Trigonal Sr2PtGe from first principles

This crystal was derived from Sr2IrGe (R3m) by replacing Ir by Pt.

Method
r2SCAN: meta-GGA DFT (our DFT code), gave the structure
HSE06: hybrid DFT (our DFT code), relaxed for itself
PBEsol: plane-wave DFT (our DFT code), relaxed for itself
MACE-MPA-0: machine-learned potential, relaxed for itself

Computing times, on virtual CPUs of a shared AMD EPYC server
Method | k-points | One run
r2SCAN (our DFT code) | 9×9×9 | 56 s on 1 CPU
PBEsol (our DFT code) | 9×9×9 | 40 s on 1 CPU
r2SCAN (our DFT code, second run) | 9×9×9 | 42 s on 1 CPU
TM (VASP) | 9×9×9 | not given
HSE06 (our DFT code) | 7×7×7 | 60 s on 4 CPUs
MACE-MPA-0 | n/a | under 1 s on 1 CPU
One run is the wall time to compute the 4-atom cell from scratch, at fixed geometry with those k-points, plus any analysis of its bands, orbitals and charges, which differs between methods.

The Fermi velocity is from interpolated bands, which at times puts it 10 to 20% too low. HSE06 tends to make a metal's bands too wide and its moments too large, so a GGA is often nearer to measurement. The density of states is a broadened average over interpolated bands, and can be 20% or more from the value at the Fermi level itself.

Structure
The crystal is trigonal (R3m). Its primitive cell in extended XYZ format, in Å:
4
Lattice="-4.396 0 0 2.198 -3.807 0 2.198 1.269 8.1675" pbc="T T T"
Ge 0 0 6.111
Sr 0 -2.538 8.1
Sr 0 -2.538 4.127
Pt 2.198 -1.269 6.119

Properties
Property | Method and value
Formation energy (eV/atom) | r2SCAN gives −0.787, HSE06 gives −0.757, PBEsol gives −0.711, MACE-MPA-0 gives −0.714
Volume per atom (Å³) | r2SCAN gives 34.17, HSE06 gives 34.67, PBEsol gives 32.93, MACE-MPA-0 gives 33.34
Bulk modulus (GPa) | r2SCAN gives 25, HSE06 gives 22, PBEsol gives 25, MACE-MPA-0 gives 27
Density of states at E_F (states/eV per atom) | r2SCAN gives 0.65, HSE06 gives 0.57, PBEsol gives 0.69
Shear modulus (GPa) | r2SCAN gives 10, HSE06 gives 10, PBEsol gives 11, MACE-MPA-0 gives 12
Highest phonon at Γ (cm⁻¹) | HSE06 gives 190, PBEsol gives 199, MACE-MPA-0 gives 163
Mean Fermi velocity (10⁵ m/s) | r2SCAN gives 3.5, HSE06 gives 3.6, PBEsol gives 3.1

It has no band gap in r2SCAN. It has none in HSE06 either.

Stability
At 0 K, PBEsol finds no imaginary vibration at the zone centre.